Relaxed structures from a DFT study of interstitial H in Cu2O (Pn-3m)

They can include metastable forms and reference structures, such as a clean host or a free molecule. Learned potentials proposed many of the starting structures, and made any amorphous part.

A periodic cell (Cu36HO18, charge +1), relaxed in r2SCAN:
55
Lattice="0 -4.2466 -8.4931 -8.4931 0 4.2466 -4.2466 8.4931 0" pbc="T T T"
O -3.184 1.014 -7.447
Cu -4.193 -2.086 -6.468
Cu -2.125 -0.042 -6.372
Cu -4.248 2.064 -6.384
Cu -6.309 4.237 -6.38
O -5.355 -1.02 -5.547
O -1.051 -1.098 -5.311
O -5.326 3.107 -5.328
O -9.548 3.206 -5.246
Cu -6.292 -2.034 -4.303
Cu -4.331 -0.063 -4.32
Cu -8.456 0.025 -4.256
Cu -2.175 2.017 -4.265
Cu -8.419 -4.167 -4.222
Cu -2.139 -2.104 -4.226
Cu -10.603 2.125 -4.2
Cu -6.378 2.073 -4.244
Cu -4.315 4.179 -4.233
Cu -8.486 4.272 -4.194
O -7.309 -3.111 -3.187
H -5.284 -1.055 -3.186
O -3.255 0.961 -3.203
O -7.369 0.997 -3.133
O -7.498 5.406 -3.136
Cu -4.25 2.108 -2.158
Cu -8.457 -2.138 -2.123
Cu -6.301 -0.072 -2.057
Cu -2.121 0.01 -2.105
Cu -8.471 2.057 -2.108
Cu -10.603 4.222 -2.12
Cu -6.436 4.293 -2.115
Cu -4.282 6.373 -2.077
Cu -4.325 -2.06 -2.032
O -9.601 3.089 -1.07
O -5.332 3.19 -1.129
O -5.27 7.508 -1.014
O -5.334 -1.071 -0.827
Cu -8.575 4.24 -0.059
Cu -4.257 4.235 -0.053
Cu -8.482 -0.028 0
Cu -6.354 2.113 -0.04
Cu -2.013 2.147 -0.042
Cu -6.405 6.446 -0.025
Cu -4.19 0.026 0.099
Cu -10.697 6.318 0.111
O -7.394 1.04 1.043
O -7.544 5.384 0.956
O -3.054 1.108 1.053
O -11.791 5.24 1.113
Cu -6.453 4.294 1.948
Cu -8.445 2.134 2.082
Cu -10.645 4.221 2.12
Cu -8.548 6.408 2.114
Cu -6.353 0.018 2.17
O -9.482 3.226 3.129

A periodic cell (Cu36HO18, charge -1), relaxed in r2SCAN:
55
Lattice="0 -4.2466 -8.4931 -8.4931 0 4.2466 -4.2466 8.4931 0" pbc="T T T"
H -5.038 3.033 -7.51
O -3.195 1.159 -7.177
O -3.21 -3.148 -7.146
Cu -6.072 4.043 -6.932
Cu -6.422 0.102 -6.368
Cu -2.085 -0.007 -6.292
Cu -4.277 -2.041 -6.17
Cu -4.314 2.214 -6.054
O -0.972 -1.137 -5.356
O -9.599 3.114 -5.269
O -5.405 -0.931 -5.243
O -5.492 3.323 -5.042
Cu -2.084 -2.123 -4.252
Cu -6.367 -2.125 -4.236
Cu -8.563 -0.094 -4.242
Cu -4.346 0.166 -4.214
Cu -2.179 2.217 -4.224
Cu -8.588 4.236 -4.196
Cu -10.633 2.088 -4.131
Cu -6.492 2.17 -4.073
Cu -4.231 4.257 -4.132
O -7.402 -3.286 -3.276
O -7.435 5.302 -3.223
O -7.53 0.964 -3.144
O -3.27 1.204 -3.137
Cu -2.127 0.012 -2.352
Cu -4.124 6.338 -2.388
Cu -8.427 -2.198 -2.196
Cu -4.157 -2.066 -2.138
Cu -6.333 0.024 -2.108
Cu -8.545 2.063 -2.069
Cu -10.554 4.251 -2.149
Cu -6.36 4.336 -2.063
Cu -4.266 2.243 -1.991
O -5.266 7.383 -1.458
O -5.142 -0.922 -1.071
O -9.528 3.208 -1.025
O -5.281 3.346 -0.92
Cu -6.345 6.409 -0.224
Cu -8.412 -0.023 -0.073
Cu -10.414 6.412 -0.071
Cu -8.45 4.297 -0.011
Cu -4.176 0.092 0.136
Cu -6.357 2.227 0.07
Cu -2.172 2.064 0.156
Cu -4.205 4.351 0.191
O -7.391 1.054 1.036
O -11.427 5.273 0.961
O -7.396 5.415 0.992
Cu -8.512 2.02 2.147
Cu -10.518 4.184 2.126
Cu -8.515 6.36 2.113
Cu -6.39 -0.03 2.155
O -9.608 3.031 3.231
Cu -8.508 0.01 3.99

A periodic cell (Cu36HO18, atomic moments summing to 1 μB), relaxed in r2SCAN:
55
Lattice="0 -4.2466 -8.4931 -8.4931 0 4.2466 -4.2466 8.4931 0" pbc="T T T"
O -3.296 0.94 -7.322
Cu -6.404 4.297 -6.361
Cu -4.335 -2.027 -6.282
Cu -2.159 -0.059 -6.277
Cu -4.306 2.117 -6.333
H -5.318 -3.194 -5.291
O -5.326 -0.787 -5.274
O -9.589 2.872 -5.259
O -5.351 3.231 -5.305
O -1.022 -1.053 -5.233
Cu -6.326 -2.026 -4.279
Cu -6.413 2.147 -4.258
Cu -8.607 4.164 -4.298
Cu -2.131 -2.11 -4.216
Cu -8.483 -0.064 -4.247
Cu -4.221 0.141 -4.159
Cu -10.685 1.9 -4.178
Cu -2.128 2.115 -4.21
Cu -12.716 4.272 -4.189
Cu -4.257 4.266 -4.246
O -7.519 5.298 -3.268
O -7.407 -3.1 -3.193
O -7.421 1.025 -3.201
O -3.121 1.101 -3.046
Cu -8.526 2.074 -2.177
Cu -6.464 4.252 -2.188
Cu -8.47 -2.086 -2.088
Cu -4.251 -2.117 -2.144
Cu -6.338 -0.002 -2.122
Cu -4.27 2.155 -2.078
Cu -10.677 4.244 -2.147
Cu -4.178 6.355 -2.108
Cu -2.051 0.008 -2.037
O -9.636 3.112 -1.146
O -5.418 3.202 -1.099
O -5.274 -1.053 -1.044
O -5.219 7.414 -1.024
Cu -8.565 4.193 -0.121
Cu -6.365 6.353 -0.069
Cu -4.242 0.02 0.041
Cu -6.408 2.122 0.016
Cu -2.151 2.114 0.042
Cu -4.357 4.191 0.039
Cu -10.586 6.367 0.008
Cu -8.443 -0.003 0.075
O -7.486 5.272 0.895
O -7.342 1.011 1.142
O -3.258 1.129 1.134
O -11.641 5.281 1.061
Cu -8.464 2.067 2.142
Cu -10.613 4.179 2.122
Cu -6.417 4.349 2.064
Cu -8.531 6.209 2.066
Cu -6.305 -0.111 2.222
O -9.556 3.113 3.191

A periodic cell (Cu36HO18, charge -1), relaxed in r2SCAN:
55
Lattice="0 -4.2466 -8.4931 -8.4931 0 4.2466 -4.2466 8.4931 0" pbc="T T T"
O -3.387 1.275 -7.184
Cu -4.161 -2.088 -6.573
Cu -6.415 4.469 -6.461
Cu -2.237 0.089 -6.252
Cu -4.453 2.381 -6.223
O -5.346 -1.177 -5.468
O -1.065 -1.003 -5.236
O -9.553 3.191 -5.21
O -5.495 3.495 -5.202
Cu -2.256 2.015 -4.464
Cu -6.398 -2.207 -4.367
Cu -4.312 -0.127 -4.367
Cu -2.132 -2.095 -4.214
Cu -6.449 2.288 -4.183
Cu -8.507 4.301 -4.204
Cu -10.755 2.232 -4.116
Cu -4.188 4.281 -4.147
Cu -8.924 0.289 -3.932
O -3.248 0.923 -3.292
O -7.518 -3.126 -3.237
O -7.394 1.11 -3.149
O -7.434 5.336 -3.138
Cu -2.186 -0.253 -2.274
Cu -4.498 1.958 -2.331
Cu -8.568 -1.99 -2.216
Cu -10.705 4.298 -2.156
Cu -6.351 0.032 -2.094
H -2.313 2.075 -2.146
Cu -8.466 2.197 -2.102
Cu -6.328 4.279 -2.105
Cu -4.107 6.251 -2.078
Cu -8.516 6.364 -2.066
O -5.106 3.282 -1.157
O -9.634 3.217 -1.099
O -5.276 7.342 -1.127
O -5.348 -1.077 -1.006
Cu -4.163 0.065 -0.144
Cu -6.171 2.194 -0.122
Cu -8.518 4.269 -0.064
Cu -8.348 -0.032 -0.01
Cu -6.376 6.357 -0.009
Cu -4.25 8.439 -0.037
Cu -4.175 4.352 0.068
Cu -10.576 6.304 0.1
Cu -2.014 2.805 0.299
O -3.053 1.211 0.768
O -7.152 1.037 0.913
O -7.485 5.322 1.056
O -11.478 5.139 1.199
Cu -8.517 1.871 1.8
Cu -6.394 4.182 2.001
Cu -6.238 -0.007 2.109
Cu -8.544 6.287 2.235
O -10.054 2.532 2.522
Cu -10.51 4.547 2.808

A periodic cell (Cu36HO18, charge -1), relaxed in r2SCAN:
55
Lattice="0 -4.2466 -8.4931 -8.4931 0 4.2466 -4.2466 8.4931 0" pbc="T T T"
O -3.275 1.188 -7.547
Cu -2.232 0.161 -6.441
Cu -4.312 2.205 -6.42
Cu -4.344 -2.101 -6.315
Cu -6.416 -0.001 -6.345
Cu -6.411 4.282 -6.31
O -1.113 -0.848 -5.401
O -9.41 3.194 -5.269
O -5.337 3.2 -5.261
O -5.419 -1.068 -5.247
Cu -1.901 -2.065 -4.268
Cu -4.307 0.02 -4.273
Cu -2.145 2.148 -4.278
Cu -10.58 2.16 -4.308
Cu -4.189 4.267 -4.272
Cu -6.466 -2.19 -4.152
Cu -8.484 -0.022 -4.22
Cu -6.388 2.12 -4.205
Cu -8.431 4.363 -4.143
O -7.735 -3.228 -3.179
O -3.185 1.051 -3.24
H -9.53 5.303 -3.174
O -7.039 5.286 -3.18
O -7.44 1.051 -3.135
Cu -8.689 -2.054 -2.185
Cu -2.144 -0.059 -2.207
Cu -8.383 6.289 -2.245
Cu -4.191 6.32 -2.219
Cu -6.325 -0.013 -2.122
Cu -4.224 2.019 -2.076
Cu -8.516 2.135 -2.107
Cu -6.105 4.175 -2.101
Cu -10.731 4.29 -2.148
O -5.335 7.329 -1.186
O -5.172 -1.064 -1.149
O -9.601 3.214 -1.099
O -5.274 3.012 -0.95
Cu -6.381 6.304 -0.08
Cu -10.468 6.39 -0.061
Cu -4.248 0.009 0.023
Cu -0.24 -0.029 -0.026
Cu -8.516 0.071 0.003
Cu -2.176 2.113 0.029
Cu -8.518 4.222 -0.014
Cu -4.283 4.225 0.006
Cu -6.389 2.021 0.114
O -11.542 5.325 0.98
O -7.43 5.277 1.024
O -3.256 1.093 1.133
O -7.455 0.981 1.192
Cu -10.538 4.257 2.082
Cu -8.463 6.354 2.104
Cu -6.305 -0.071 2.172
Cu -8.516 2.072 2.219
O -9.588 3.178 3.223

A periodic cell (Cu80HO40, charge +1), relaxed in r2SCAN:
121
Lattice="4.2466 8.4931 8.4931 8.4931 -4.2466 8.4931 4.2466 8.4931 -8.4931" pbc="T T T"
Cu 6.334 6.371 -4.231
Cu 6.326 10.576 -4.079
O 5.28 5.288 -3.177
O 5.235 9.489 -3.087
Cu 6.353 4.227 -2.125
Cu 4.221 6.346 -2.104
Cu 8.462 6.355 -2.122
Cu 6.33 8.436 -2.055
Cu 8.456 10.636 -2.097
O 3.169 3.22 -1.33
O 7.409 7.377 -1.013
O 7.416 11.692 -1.007
Cu 2.193 2.211 -0.114
Cu 4.151 4.195 -0.089
Cu 0.056 0.096 0.001
Cu 6.35 2.146 0.001
Cu 8.5 4.24 -0.02
Cu 6.301 6.315 0.011
Cu 10.602 6.42 -0.046
Cu 8.477 8.475 0.007
Cu 6.338 10.622 0.03
Cu 10.613 10.623 0.015
Cu 8.499 12.766 0.024
O 1.163 1.168 1.02
O 5.19 5.247 1.033
O 9.565 5.329 1.012
O 5.211 1.184 1.08
H 3.178 3.191 1.062
O 9.552 9.542 1.052
O 5.263 9.555 1.075
O 9.595 13.823 1.058
Cu 2.121 0.038 2.114
Cu 8.468 2.169 2.118
Cu 6.332 4.278 2.105
Cu 10.637 4.286 2.079
Cu 4.246 6.369 2.148
Cu 8.489 6.369 2.076
Cu 12.772 6.384 2.104
Cu 6.356 8.502 2.107
Cu 10.627 8.479 2.104
Cu 8.481 10.609 2.099
Cu 10.661 12.754 2.11
Cu 8.521 14.896 2.09
Cu 4.163 2.214 2.209
Cu 2.2 4.161 2.205
O 11.687 3.211 3.134
O 7.43 7.43 3.139
O 7.42 11.695 3.138
O 11.744 11.668 3.127
O 3.137 -1.046 3.195
O 7.396 3.235 3.175
O 11.698 7.422 3.169
O 3.179 3.188 3.45
Cu 4.195 0.027 4.247
Cu 8.399 0.063 4.163
Cu 6.317 2.177 4.227
Cu 10.572 2.179 4.167
Cu 8.475 4.281 4.24
Cu 10.632 6.366 4.236
Cu 8.516 8.482 4.182
Cu 12.761 8.481 4.233
Cu 10.683 10.587 4.166
Cu 6.351 10.654 4.213
Cu 8.485 12.739 4.214
Cu 12.768 12.729 4.224
Cu 12.715 4.225 4.266
Cu 6.393 6.412 4.258
Cu 4.273 4.296 4.417
O 9.457 1.148 5.204
O 9.621 9.52 5.219
O 5.255 1.11 5.288
O 9.56 5.32 5.304
O 13.813 9.539 5.308
O 5.314 9.612 5.32
O 13.788 13.815 5.3
O 5.357 5.407 5.391
Cu 10.536 0.065 6.214
Cu 8.523 10.61 6.204
Cu 6.336 0.061 6.346
Cu 8.443 2.183 6.329
Cu 10.633 8.483 6.346
Cu 8.487 -2.064 6.366
Cu 10.597 4.244 6.378
Cu 6.397 4.306 6.431
Cu 12.69 6.347 6.446
Cu 8.511 6.402 6.361
Cu 4.283 6.462 6.443
Cu 6.383 8.547 6.375
Cu 14.853 8.495 6.408
Cu 12.745 10.61 6.357
Cu 14.871 12.787 6.377
O 7.416 -0.987 7.404
O 11.646 3.168 7.441
O 7.455 7.475 7.42
O 11.677 11.665 7.42
O 7.435 3.205 7.472
O 11.651 7.458 7.477
O 15.936 11.767 7.479
Cu 8.492 0.028 8.498
Cu 10.598 2.114 8.52
Cu 8.516 4.244 8.533
Cu 12.714 4.223 8.51
Cu 6.404 6.406 8.493
Cu 10.593 6.39 8.533
Cu 12.722 8.533 8.512
Cu 8.49 8.56 8.478
Cu 14.867 10.676 8.505
O 13.789 9.609 9.548
O 9.64 0.965 9.591
O 9.556 5.317 9.603
Cu 8.578 2.084 10.604
Cu 8.46 6.381 10.636
Cu 12.687 6.384 10.611
Cu 14.844 8.521 10.589
Cu 10.533 8.573 10.59
Cu 10.625 4.243 10.651
O 11.591 7.467 11.618
O 11.703 3.192 11.717
Cu 10.564 6.392 12.702
Cu 10.632 2.125 12.762
Cu 12.753 4.284 12.763

A periodic cell (Cu80HO40, charge -1), relaxed in r2SCAN:
121
Lattice="4.2466 8.4931 8.4931 8.4931 -4.2466 8.4931 4.2466 8.4931 -8.4931" pbc="T T T"
Cu 4.184 6.451 -6.064
Cu 6.444 10.625 -4.294
Cu 6.299 6.43 -4.217
O 5.42 9.588 -3.186
O 5.327 5.317 -3.104
Cu 6.452 4.28 -2.081
Cu 4.251 6.392 -2.065
Cu 6.434 8.554 -2.061
Cu 8.561 10.659 -2.088
Cu 6.441 12.803 -2.143
Cu 8.456 6.459 -2.041
O 3.206 3.226 -1.067
O 7.547 11.796 -1.055
O 7.439 7.511 -0.932
Cu 2.167 2.099 -0.049
Cu 4.288 4.254 0.007
Cu 6.447 10.724 -0.031
Cu 8.548 4.301 0.114
Cu 10.575 6.312 0.12
Cu 6.394 6.381 0.073
Cu 8.506 8.547 0.145
Cu 10.614 10.589 0.129
Cu 8.539 12.825 0.114
O 1.082 0.97 0.899
O 5.356 1.085 0.952
O 5.362 9.627 0.98
O 5.371 5.256 1.105
O 9.558 9.577 1.243
O 9.538 5.325 1.293
O 9.509 13.889 1.27
Cu 10.901 4.007 1.519
Cu 4.288 2.125 2.031
Cu 8.53 2.094 2.046
Cu 12.797 6.286 1.997
Cu 2.121 0.014 2.078
Cu 2.139 4.233 2.053
Cu 4.268 6.354 2.085
Cu 6.37 8.598 2.126
Cu 6.452 4.187 2.15
Cu 10.657 8.44 2.191
Cu 8.467 10.7 2.215
Cu 10.635 12.763 2.178
Cu 8.507 6.447 2.292
O 3.224 3.181 3.099
O 11.78 7.324 3.136
O 3.143 -0.997 3.231
O 7.535 3.127 3.205
O 7.405 7.571 3.245
O 11.738 11.657 3.151
O 7.375 11.801 3.209
O 11.519 3.336 3.42
Cu 4.353 4.175 4.144
Cu 8.447 -0.035 4.207
Cu 6.454 6.36 4.241
Cu 12.8 8.442 4.186
Cu 4.274 8.505 4.176
Cu 12.697 12.789 4.234
Cu 4.239 0.041 4.284
Cu 6.428 2.091 4.254
Cu 8.51 4.251 4.296
Cu 10.665 6.4 4.279
Cu 8.512 8.584 4.302
Cu 10.706 10.624 4.263
Cu 6.349 10.683 4.251
Cu 8.453 12.849 4.279
Cu 10.537 2.171 4.398
Cu 12.717 4.289 4.384
O 5.487 5.141 5.218
O 13.833 9.541 5.236
O 9.465 0.998 5.328
O 5.343 1.07 5.34
O 9.557 5.367 5.329
O 5.333 9.545 5.275
O 9.621 9.613 5.345
O 13.68 13.934 5.282
Cu 4.336 6.283 6.072
Cu 14.843 12.772 6.098
Cu 12.8 6.384 6.334
Cu 12.838 10.653 6.332
Cu 8.453 -2.214 6.365
Cu 6.34 -0.051 6.411
Cu 10.58 -0.032 6.358
Cu 8.466 2.07 6.439
Cu 6.474 4.159 6.408
Cu 10.606 4.275 6.388
Cu 8.474 6.371 6.419
Cu 6.329 8.451 6.387
Cu 10.677 8.507 6.357
Cu 8.539 10.667 6.387
O 15.962 11.639 6.97
O 7.358 -1.186 7.443
O 11.71 7.407 7.402
O 11.825 11.738 7.437
O 11.663 3.212 7.471
O 7.373 7.389 7.483
O 7.458 3.123 7.559
Cu 4.235 8.447 8.215
Cu 14.886 10.651 8.208
Cu 12.781 8.49 8.434
Cu 10.717 10.657 8.445
Cu 8.448 -0.099 8.462
Cu 10.601 2.125 8.5
Cu 12.754 4.285 8.488
Cu 10.633 6.38 8.482
Cu 8.471 8.5 8.463
Cu 8.504 4.257 8.562
Cu 6.338 6.371 8.622
O 13.855 9.611 9.405
H 16.16 11.47 9.429
O 9.526 0.998 9.48
O 9.533 5.393 9.579
Cu 12.75 6.385 10.549
Cu 10.645 8.523 10.532
Cu 8.517 2.072 10.582
Cu 10.632 4.296 10.565
Cu 14.853 8.575 10.553
Cu 8.456 6.433 10.658
O 11.694 3.205 11.592
O 11.651 7.415 11.607
Cu 10.647 2.106 12.649
Cu 10.537 6.439 12.695

A periodic cell (Cu80HO40, atomic moments summing to 0.9 μB), relaxed in r2SCAN:
121
Lattice="4.2466 8.4931 8.4931 8.4931 -4.2466 8.4931 4.2466 8.4931 -8.4931" pbc="T T T"
Cu 6.337 6.358 -4.272
Cu 6.384 10.636 -4.288
O 5.288 5.317 -3.178
O 5.312 9.601 -3.212
Cu 8.496 6.368 -2.158
Cu 6.361 8.515 -2.163
Cu 8.481 10.588 -2.179
Cu 6.376 12.733 -2.16
Cu 6.351 4.254 -2.115
Cu 4.243 6.419 -2.137
O 3.167 3.475 -1.059
O 7.429 7.444 -1.12
O 7.428 11.652 -1.115
Cu 2.165 2.234 -0.062
Cu 10.639 6.391 -0.052
Cu 0.019 0.031 -0.002
Cu 8.495 4.255 -0.02
Cu 4.267 4.433 0.031
Cu 6.399 6.421 0.006
Cu 8.478 8.494 -0.031
Cu 6.377 10.605 -0.029
Cu 10.592 10.574 -0.006
Cu 8.446 12.68 0.015
O 5.231 1.018 0.967
O 1.101 1.123 1.004
O 9.557 5.348 1.007
O 5.37 5.398 1.133
O 5.335 9.556 1.063
O 9.502 9.555 1.068
O 9.465 13.697 1.154
Cu 2.096 0.013 2.081
Cu 4.248 2.107 2.075
Cu 8.472 2.076 2.052
Cu 2.142 4.247 2.078
Cu 6.388 4.245 2.131
Cu 10.624 4.292 2.07
Cu 8.507 6.393 2.101
Cu 12.768 6.402 2.082
Cu 6.388 8.498 2.14
Cu 10.604 8.519 2.112
Cu 8.45 10.623 2.142
Cu 4.263 6.428 2.178
Cu 10.59 12.677 2.187
Cu 8.45 14.851 2.152
O 3.134 -1.094 3.12
O 7.414 3.112 3.142
O 3.212 3.191 3.14
O 11.712 7.476 3.14
O 11.669 3.246 3.161
O 7.46 7.436 3.2
O 11.704 11.641 3.213
O 7.385 11.686 3.207
Cu 8.431 -0.026 4.15
Cu 4.204 -0.045 4.184
Cu 6.329 2.066 4.193
Cu 10.583 2.157 4.17
Cu 4.261 4.243 4.223
Cu 8.498 4.196 4.157
Cu 12.754 4.285 4.219
Cu 10.639 6.397 4.167
Cu 12.749 8.525 4.236
Cu 6.404 6.37 4.265
Cu 4.276 8.488 4.292
Cu 8.496 8.529 4.256
Cu 6.359 10.59 4.268
Cu 10.601 10.624 4.279
Cu 8.447 12.744 4.277
Cu 12.755 12.719 4.265
O 9.474 1.086 5.171
O 9.595 5.268 5.17
O 5.267 1.006 5.255
O 5.322 5.293 5.298
O 9.479 9.635 5.348
O 13.8 9.577 5.315
O 13.823 13.779 5.318
O 5.373 9.495 5.368
Cu 8.523 -2.139 6.349
Cu 6.351 -0.026 6.324
Cu 10.568 0.15 6.304
Cu 8.448 2.106 6.303
Cu 6.363 4.197 6.349
Cu 10.631 4.247 6.294
Cu 8.491 6.2 6.298
Cu 12.72 6.404 6.333
Cu 10.573 8.535 6.337
Cu 4.288 6.372 6.372
Cu 6.434 8.381 6.437
Cu 12.731 10.629 6.381
Cu 8.403 10.723 6.429
Cu 14.899 12.731 6.38
O 7.459 -1.047 7.378
O 7.411 3.127 7.42
O 11.675 3.241 7.417
O 7.411 7.121 7.44
O 11.62 7.441 7.381
H 7.408 9.552 7.423
O 11.657 11.681 7.442
O 15.968 11.676 7.442
Cu 10.568 6.371 8.444
Cu 8.398 8.41 8.394
Cu 12.708 8.481 8.438
Cu 8.516 0.007 8.454
Cu 10.611 2.174 8.476
Cu 8.485 4.186 8.475
Cu 12.752 4.282 8.479
Cu 6.316 6.172 8.545
Cu 10.582 10.605 8.477
Cu 14.886 10.603 8.468
O 9.568 1.073 9.523
O 9.538 5.283 9.512
O 13.801 9.524 9.487
Cu 10.546 8.471 10.538
Cu 8.511 2.113 10.609
Cu 10.608 4.261 10.606
Cu 8.456 6.345 10.557
Cu 12.718 6.359 10.576
Cu 14.836 8.478 10.595
O 11.606 7.402 11.599
O 11.667 3.235 11.707
Cu 10.6 6.345 12.714
Cu 10.612 2.15 12.751

A periodic cell (Cu36HO18, charge +1), relaxed in r2SCAN:
55
Lattice="0 -4.2466 -8.4931 -8.4931 0 4.2466 -4.2466 8.4931 0" pbc="T T T"
O -3.174 1.113 -7.391
Cu -2.076 0.015 -6.388
Cu -6.401 0.184 -6.361
Cu -4.278 2.194 -6.389
Cu -4.361 -1.962 -6.304
Cu -6.469 4.383 -6.312
O -0.963 -1.152 -5.489
O -5.357 3.269 -5.357
O -5.335 -0.818 -5.266
O -9.557 3.243 -5.265
Cu -1.999 -2.121 -4.307
Cu -6.358 2.186 -4.253
Cu -4.187 4.227 -4.314
Cu -6.238 -1.976 -4.18
Cu -8.448 -0.011 -4.232
Cu -4.216 0.14 -4.183
Cu -10.567 2.119 -4.213
Cu -8.424 4.275 -4.236
H -11.69 4.533 -3.997
O -7.203 -3.322 -3.283
O -7.359 1.053 -3.199
O -7.288 5.308 -3.22
O -3.139 1.091 -3.053
Cu -8.575 -2.343 -2.38
Cu -2.048 -0.139 -2.227
Cu -6.287 -0.022 -2.162
Cu -4.095 6.288 -2.229
Cu -8.374 6.356 -2.169
Cu -8.422 2.046 -2.077
Cu -10.421 4.183 -2.059
Cu -6.306 4.232 -2.09
Cu -4.242 2.118 -2.002
O -5.183 7.303 -1.181
O -5.215 -1.086 -1.116
O -9.451 3.083 -0.967
O -5.334 3.158 -0.948
Cu -8.485 -0.091 -0.071
Cu -10.496 6.303 -0.083
Cu -6.31 6.31 -0.114
Cu -4.292 0.025 0.027
Cu -8.437 4.241 0.032
Cu -1.017 0.204 0.076
Cu -10.569 2.092 0.091
Cu -6.439 2.102 0.088
Cu -2.254 2.234 0.134
Cu -4.253 4.27 0.061
O -11.533 5.216 0.967
O -7.455 5.431 1.022
O -7.529 0.997 1.095
O -3.37 1.159 1.154
Cu -6.398 -0.018 2.121
Cu -10.544 4.202 2.138
Cu -8.508 6.454 2.121
Cu -8.574 2.016 2.221
O -9.572 3.148 3.288

A periodic cell (Cu36HO18, charge +1), relaxed in r2SCAN:
55
Lattice="0 -4.2466 -8.4931 -8.4931 0 4.2466 -4.2466 8.4931 0" pbc="T T T"
Cu -4.104 3.324 -8.295
O -3.107 0.889 -7.398
Cu -4.083 -2.144 -6.386
Cu -6.226 4.118 -6.42
Cu -2.024 -0.051 -6.25
Cu -4.133 1.975 -6.3
O -5.084 -0.952 -5.399
O -9.54 3.089 -5.28
O -5.225 3.072 -5.296
O -0.976 -1.007 -5.085
Cu -6.179 -1.895 -4.272
Cu -4.098 0.101 -4.25
Cu -8.536 4.234 -4.257
Cu -4.241 4.237 -4.261
Cu -8.508 0.049 -4.222
Cu -10.551 2.019 -4.171
Cu -6.348 2.082 -4.227
H -8.185 -3.088 -4.06
Cu -2.121 -2.093 -4.149
O -7.514 -2.876 -3.365
O -3.106 1.201 -3.153
O -7.518 5.329 -3.208
O -7.435 1.084 -3.134
Cu -10.858 4.246 -2.406
Cu -8.547 2.184 -2.167
Cu -4.315 -2.095 -2.146
Cu -6.354 0.041 -2.082
Cu -2.143 0.075 -2.081
Cu -4.255 2.191 -2.123
Cu -6.471 4.262 -2.131
Cu -4.36 6.354 -2.146
Cu -8.435 -1.962 -2.004
O -9.723 3.297 -1.278
O -5.382 3.207 -1.089
O -5.466 7.365 -1.073
O -5.315 -1.04 -1.025
Cu -10.615 2.24 -0.061
Cu -8.634 4.255 -0.122
Cu -4.174 -0.036 0.013
Cu -2.116 2.107 -0.016
Cu -4.258 4.184 -0.001
Cu -6.511 6.259 -0.036
Cu -10.657 6.4 0.004
Cu -6.344 2.155 0.066
Cu -8.417 0.084 0.197
O -7.521 5.161 1.045
O -3.057 0.972 1.078
O -11.726 5.342 1.054
O -7.339 1.144 1.237
Cu -6.315 4.214 2.067
Cu -10.665 4.263 2.104
Cu -8.513 6.277 2.12
Cu -6.357 -0.025 2.248
Cu -8.493 2.22 2.161
O -9.593 3.247 3.207

A periodic cell (Cu36HO18, charge -1), relaxed in r2SCAN:
55
Lattice="0 -4.2466 -8.4931 -8.4931 0 4.2466 -4.2466 8.4931 0" pbc="T T T"
O -3.3 1.209 -7.584
Cu -2.271 0.171 -6.475
Cu -4.333 2.225 -6.455
Cu -4.354 -2.141 -6.377
Cu -6.423 4.272 -6.333
O -1.157 -0.846 -5.44
O -5.45 -1.101 -5.325
O -9.41 3.185 -5.308
O -5.359 3.192 -5.276
Cu -1.934 -2.056 -4.299
Cu -4.349 -0.038 -4.305
Cu -2.192 2.122 -4.283
Cu -10.596 2.166 -4.349
Cu -4.205 4.248 -4.285
Cu -8.532 0.03 -4.236
Cu -6.413 2.118 -4.221
Cu -8.354 4.329 -4.225
Cu -6.133 -2.341 -4.044
O -3.249 1.017 -3.267
O -7.708 -3.19 -3.193
O -7.027 5.277 -3.194
O -7.453 1.045 -3.14
H -9.478 5.134 -3.092
Cu -8.361 6.299 -2.26
Cu -8.704 -2.038 -2.216
Cu -2.185 -0.068 -2.227
Cu -4.208 6.335 -2.22
Cu -6.349 -0.039 -2.136
Cu -4.267 2.003 -2.095
Cu -8.537 2.117 -2.107
Cu -6.116 4.157 -2.102
Cu -10.822 4.26 -2.101
O -5.205 -1.103 -1.165
O -5.333 7.372 -1.192
O -9.642 3.186 -1.102
O -5.295 2.991 -0.943
Cu -6.37 6.317 -0.103
Cu -10.499 6.354 -0.072
Cu -4.268 -0.022 -0.017
Cu -0.222 0.014 -0.035
Cu -8.568 0.057 -0.016
Cu -2.179 2.114 0.011
Cu -8.54 4.197 -0.039
Cu -4.301 4.217 0
Cu -6.437 2.003 0.102
O -11.58 5.312 0.984
O -7.44 5.276 0.966
O -3.258 1.06 1.078
O -7.5 0.956 1.178
Cu -6.463 4.216 2.096
Cu -10.559 4.256 2.08
Cu -8.463 6.353 2.054
Cu -6.327 -0.078 2.154
Cu -8.568 2.067 2.173
O -9.588 3.185 3.21
